Relaxed structures: Ca2BiPO6

In Ca2BiPO6, every Ca atom was replaced by Mg, Sr or Cd. Each began in the structure of Ca2BiPO6, and the atoms and the lattice relaxed within its symmetry.

Ca2BiPO6 (Cmc21), relaxed in HSE06 (VASP):
{"group": "Cmc2_1", "cell": {"a": 8.798, "b": 11.932, "c": 5.454}, "sites": [["Bi", "4a", 0, 0.4099, 0.9887], ["Ca", "8b", 0.1973, 0.1098, 0.9977], ["O", "4a", 0, 0.0669, 0.6765], ["O", "4a", 0, 0.1725, 0.2665], ["O", "8b", 0.1439, 0.2437, 0.6366], ["O", "8b", 0.1519, 0.4984, 0.2484], ["P", "4a", 0, 0.1824, 0.5468]]}

Sr2BiPO6 (Cmc21), relaxed in PBEsol (VASP):
{"group": "Cmc2_1", "cell": {"a": 9.27, "b": 12.027, "c": 5.634}, "sites": [["Bi", "4a", 0, 0.4136, 0.9829], ["O", "4a", 0, 0.0618, 0.6548], ["O", "4a", 0, 0.1826, 0.2745], ["O", "8b", 0.1376, 0.2414, 0.6463], ["O", "8b", 0.1455, 0.4957, 0.2444], ["P", "4a", 0, 0.1824, 0.549], ["Sr", "8b", 0.1956, 0.1117, 0.0006]]}

Sr2BiPO6 (Cmc21), relaxed in r2SCAN (VASP):
{"group": "Cmc2_1", "cell": {"a": 9.293, "b": 12.106, "c": 5.66}, "sites": [["Bi", "4a", 0, 0.4143, 0.987], ["O", "4a", 0, 0.0625, 0.6533], ["O", "4a", 0, 0.1805, 0.2763], ["O", "8b", 0.1365, 0.2399, 0.642], ["O", "8b", 0.1443, 0.497, 0.2472], ["P", "4a", 0, 0.1813, 0.5475], ["Sr", "8b", 0.1955, 0.1122, 0.0008]]}

Cd2BiPO6 (Cmc21), relaxed in r2SCAN (VASP):
{"group": "Cmc2_1", "cell": {"a": 8.55, "b": 11.364, "c": 5.549}, "sites": [["Bi", "4a", 0, 0.4025, 0.0099], ["Cd", "8b", 0.1987, 0.1121, 0.0167], ["O", "4a", 0, 0.0338, 0.5756], ["O", "4a", 0, 0.1948, 0.2581], ["O", "8b", 0.1477, 0.2214, 0.6509], ["O", "8b", 0.1558, 0.4978, 0.2663], ["P", "4a", 0, 0.1665, 0.5326]]}

Sr2BiPO6 (Cmc21), held on the lattice of Ca2BiPO6, relaxed in HSE06 (VASP):
{"group": "Cmc2_1", "cell": {"a": 8.799, "b": 11.934, "c": 5.454}, "sites": [["Bi", "4a", 0, 0.409, 0.9918], ["O", "4a", 0, 0.0604, 0.6373], ["O", "4a", 0, 0.191, 0.2683], ["O", "8b", 0.1424, 0.2395, 0.65], ["O", "8b", 0.1463, 0.4982, 0.2488], ["P", "4a", 0, 0.1831, 0.5458], ["Sr", "8b", 0.1936, 0.1104, 0.0015]]}

Sr2BiPO6 (Cmc21), held on the lattice of Ca2BiPO6, relaxed in PBEsol (VASP):
{"group": "Cmc2_1", "cell": {"a": 8.748, "b": 11.672, "c": 5.461}, "sites": [["Bi", "4a", 0, 0.406, 0.9878], ["O", "4a", 0, 0.057, 0.6339], ["O", "4a", 0, 0.1962, 0.2679], ["O", "8b", 0.1445, 0.2412, 0.6553], ["O", "8b", 0.1484, 0.4962, 0.2463], ["P", "4a", 0, 0.1845, 0.5468], ["Sr", "8b", 0.1915, 0.1092, 0.0023]]}

Sr2BiPO6 (Cmc21), held on the lattice of Ca2BiPO6, relaxed in r2SCAN (VASP):
{"group": "Cmc2_1", "cell": {"a": 8.767, "b": 11.761, "c": 5.482}, "sites": [["Bi", "4a", 0, 0.407, 0.9912], ["O", "4a", 0, 0.058, 0.6332], ["O", "4a", 0, 0.1939, 0.2698], ["O", "8b", 0.1433, 0.2398, 0.6516], ["O", "8b", 0.1474, 0.4975, 0.2485], ["P", "4a", 0, 0.1835, 0.5457], ["Sr", "8b", 0.1917, 0.1098, 0.002]]}
